Relaxed structures: Ti4Pt4Ge3Si

One point defect at a time was put into Ti4Pt4Ge3Si: Ti vacancy (site 1 of 4); Pt-on-Ge antisite (site 1 of 3). The perfect cell has 36 atoms. Its lattice was held, and the atoms relaxed.

Ti4Pt4Ge3Si (Cm), relaxed in r2SCAN:
{"group": "Cm", "cell": {"a": 13.901, "b": 4.19, "c": 7.261, "beta": 100.02}, "sites": [["Ge", "2a", 0.125, 0.5, 0.8752], ["Ge", "2a", 0.375, 0.5, 0.6243], ["Ge", "2a", 0.3755, 0, 0.1259], ["Pt", "2a", 0.0634, 0, 0.6819], ["Pt", "2a", 0.0645, 0.5, 0.1938], ["Pt", "2a", 0.3085, 0, 0.4363], ["Pt", "2a", 0.3133, 0.5, 0.9376], ["Si", "2a", 0.1246, 0, 0.3749], ["Ti", "2a", 0.0011, 0, 0.001], ["Ti", "2a", 0.2496, 0.5, 0.2501], ["Ti", "2a", 0.2499, 0, 0.7497], ["Ti", "2a", 0.4994, 0, 0.4991]]}

Ti4Pt4Ge3Si (Cm), relaxed in PBEsol:
{"group": "Cm", "cell": {"a": 13.837, "b": 4.17, "c": 7.227, "beta": 100.02}, "sites": [["Ge", "2a", 0.125, 0.5, 0.8752], ["Ge", "2a", 0.375, 0.5, 0.6243], ["Ge", "2a", 0.3756, 0, 0.126], ["Pt", "2a", 0.0634, 0, 0.6819], ["Pt", "2a", 0.0645, 0.5, 0.1937], ["Pt", "2a", 0.3086, 0, 0.4364], ["Pt", "2a", 0.3134, 0.5, 0.9376], ["Si", "2a", 0.1246, 0, 0.3748], ["Ti", "2a", 0.0011, 0, 0.001], ["Ti", "2a", 0.2497, 0.5, 0.2501], ["Ti", "2a", 0.2499, 0, 0.7498], ["Ti", "2a", 0.4993, 0, 0.4992]]}

A neutral Ti vacancy (site 1 of 4) in Ti4Pt4Ge3Si (Cm), 36-atom cell, relaxed in r2SCAN:
35
Lattice="1.2634 -4.1896 -7.1499 -6.9507 6.2844 -0.0004 6.9507 6.2844 0.0004" pbc="T T T"
Ti 1.24 4.227 -7.136
Pt 3.78 0.004 -6.697
Pt -3.234 2.093 -6.737
Pt 3.764 4.184 -6.701
Ge -0.662 2.096 -6.271
Ge 6.338 4.156 -6.27
Ge -0.603 6.317 -6.251
Ti 4.454 2.105 -5.371
Ti -2.561 4.183 -5.371
Ti 4.381 6.277 -5.368
Pt -0.032 0.019 -4.914
Pt -0.044 4.157 -4.864
Pt -0.048 8.382 -4.783
Ge 2.541 0.015 -4.467
Ge 2.518 4.177 -4.455
Ge 2.517 8.373 -4.479
Ti 0.687 -2.047 -3.598
Ti 0.668 2.059 -3.569
Ti 0.642 6.274 -3.568
Pt 3.252 2.111 -3.112
Pt -3.701 4.181 -3.114
Pt 3.198 6.276 -3.114
Si -1.28 0 -2.726
Si -1.247 4.166 -2.673
Si -1.235 8.416 -2.669
Ti 3.811 4.223 -1.764
Ti -3.185 6.287 -1.804
Ti 3.802 8.345 -1.77
Pt -0.625 2.038 -1.393
Pt -0.68 6.291 -1.376
Pt -0.625 10.532 -1.38
Ge 1.908 2.118 -0.905
Ge 1.864 6.282 -0.892
Ge 1.906 10.45 -0.91
Ti -0.013 4.153 -0.006

A neutral Ti vacancy (site 1 of 4) in Ti4Pt4Ge3Si (Cm), 36-atom cell, relaxed in PBEsol:
35
Lattice="1.2575 -4.1703 -7.1168 -6.9186 6.2555 -0.0004 6.9186 6.2555 0.0004" pbc="T T T"
Ti 1.233 4.206 -7.108
Pt 3.764 0.005 -6.667
Pt -3.23 2.085 -6.697
Pt 3.747 4.163 -6.669
Ge -0.663 2.088 -6.243
Ge 6.304 4.144 -6.238
Ge -0.601 6.283 -6.224
Ti 4.434 2.094 -5.351
Ti -2.55 4.165 -5.345
Ti 4.361 6.249 -5.345
Pt -0.032 0.021 -4.89
Pt -0.044 4.139 -4.843
Pt -0.029 8.345 -4.789
Ge 2.529 0.015 -4.445
Ge 2.505 4.156 -4.436
Ge 2.51 8.336 -4.444
Ti 0.685 -2.033 -3.577
Ti 0.643 6.241 -3.555
Ti 0.664 2.05 -3.548
Pt 3.241 2.099 -3.1
Pt -3.685 4.163 -3.096
Pt 3.182 6.246 -3.101
Si -1.27 0 -2.708
Si -1.239 4.144 -2.655
Si -1.222 8.379 -2.661
Ti 3.794 4.2 -1.759
Ti -3.174 6.258 -1.788
Ti 3.785 8.307 -1.76
Pt -0.625 2.026 -1.378
Pt -0.676 6.263 -1.375
Pt -0.627 10.478 -1.376
Ge 1.896 2.106 -0.903
Ge 1.855 6.252 -0.89
Ge 1.89 10.407 -0.903
Ti -0.013 4.137 -0.006

A neutral Pt-on-Ge antisite (site 1 of 3) in Ti4Pt4Ge3Si (Cm), 36-atom cell, spin-polarized, relaxed in r2SCAN:
36
Lattice="1.2634 -4.1896 -7.1499 -6.9507 6.2844 -0.0004 6.9507 6.2844 0.0004" pbc="T T T"
Ti 1.257 8.374 -7.123
Pt -3.105 2.095 -6.793
Pt 3.77 -0.018 -6.698
Pt 3.776 4.203 -6.712
Ge -0.644 -2.081 -6.27
Ge -0.605 2.096 -6.251
Ge -0.643 6.27 -6.265
Ti -2.53 0.015 -5.351
Ti 4.38 2.096 -5.369
Ti -2.53 4.166 -5.348
Pt -0.024 -0.008 -4.873
Pt -0.021 4.198 -4.874
Pt -0.159 8.38 -4.897
Ge 2.512 0.006 -4.473
Ge 2.514 4.191 -4.477
Pt 2.482 8.38 -4.471
Ti 0.628 2.093 -3.569
Ti 0.662 6.318 -3.586
Ti 0.658 10.441 -3.581
Pt 3.195 2.102 -3.122
Pt -3.69 4.274 -3.066
Pt 3.259 6.195 -3.057
Si -1.23 -0.005 -2.671
Si -1.228 4.194 -2.677
Si -1.269 8.383 -2.673
Ti -3.154 2.095 -1.808
Ti 3.804 4.17 -1.773
Ti -3.13 6.307 -1.795
Pt -0.654 2.091 -1.382
Pt -0.629 6.291 -1.39
Pt -0.642 10.472 -1.385
Ge 1.878 2.101 -0.902
Ge 1.889 6.283 -0.888
Ge 1.883 10.468 -0.902
Ti -0.017 4.186 -0.006
Ti -0.011 8.385 -0.009

A neutral Pt-on-Ge antisite (site 1 of 3) in Ti4Pt4Ge3Si (Cm), 36-atom cell, spin-polarized, relaxed in PBEsol (doubtful):
36
Lattice="1.2575 -4.1703 -7.1168 -6.9186 6.2555 -0.0004 6.9186 6.2555 0.0004" pbc="T T T"
Ti 1.249 8.332 -7.101
Pt -3.1 2.078 -6.768
Pt 3.753 -0.022 -6.662
Pt 3.758 4.175 -6.678
Ge -0.636 -2.066 -6.244
Ge -0.605 2.088 -6.226
Ge -0.638 6.238 -6.233
Ti 4.369 2.084 -5.344
Ti -2.54 4.134 -5.317
Ti 4.387 6.267 -5.332
Pt -0.026 -0.005 -4.853
Pt -0.026 4.179 -4.85
Pt -0.147 8.348 -4.878
Ge 2.5 4.171 -4.455
Ge 2.499 0.008 -4.448
Pt 2.501 8.347 -4.446
Ti 0.625 2.085 -3.554
Ti 0.668 6.291 -3.573
Ti 0.655 10.4 -3.559
Pt 3.184 2.095 -3.11
Pt -3.685 4.256 -3.043
Pt 3.246 6.164 -3.043
Si -1.223 -0.003 -2.66
Si -1.226 4.179 -2.664
Si -1.258 8.346 -2.66
Ti -3.152 2.085 -1.799
Ti 3.786 4.149 -1.76
Ti -3.107 6.286 -1.787
Pt -0.653 2.083 -1.378
Pt -0.62 6.265 -1.386
Pt -0.642 10.423 -1.377
Ge 1.869 2.09 -0.901
Ge 1.884 6.249 -0.883
Ge 1.872 10.416 -0.897
Ti -0.02 4.168 -0.006
Ti -0.012 8.346 -0.006
